Relaxed structures: PbSiCSn

In a sheet of PbSiCSn, every Pb atom was replaced by V or Zr. Each began in the structure of PbSiCSn, and the atoms and the in-plane lattice relaxed within its symmetry.

A sheet of PbSiCSn, relaxed in PBE (VASP):
4
Lattice="3.1284 0 0 0 3.4554 0 0 0 17.7898" pbc="T T F"
Pb 0 1.728 6.51
Si 0 0 8.834
C 1.564 0 9.8
Sn 1.564 1.728 11.289

A sheet of VSiCSn, spin-polarized, not the ground state, relaxed in PBE (VASP):
4
Lattice="2.986 0 0 0 3.1292 0 0 0 17.4845" pbc="T T F"
V 0 1.565 6.502
Si 0 0 8.518
C 1.493 0 9.575
Sn 1.493 1.565 11.147

A sheet of ZrSiCSn, unstable to distortion according to a learned potential, relaxed in PBE (VASP):
4
Lattice="3.0255 0 0 0 3.1894 0 0 0 17.7026" pbc="T T F"
Zr 0 1.595 6.421
Si 0 0 8.722
C 1.513 0 9.771
Sn 1.513 1.595 11.301

A sheet of ZrSiCSn, held on the lattice of PbSiCSn, relaxed in PBE (VASP):
4
Lattice="3.1285 0 0 0 3.4552 0 0 0 17.7898" pbc="T T F"
Zr 0 1.728 6.589
Si 0 0 8.788
C 1.564 0 9.807
Sn 1.564 1.728 11.249
